Relaxed structures: MoN

The crystal structure of MoN was changed from NiAs type to WC type or C2/m. The composition was held, and the atoms and the lattice relaxed within each structure's symmetry.

MoN (I4/mmm), relaxed in PBE+D3(BJ) (GPAW):
{"group": "I4/mmm", "cell": {"a": 2.842, "c": 11.268}, "sites": [["Mo", "4e", 0, 0, 0.3943], ["N", "4e", 0, 0, 0.1506]]}
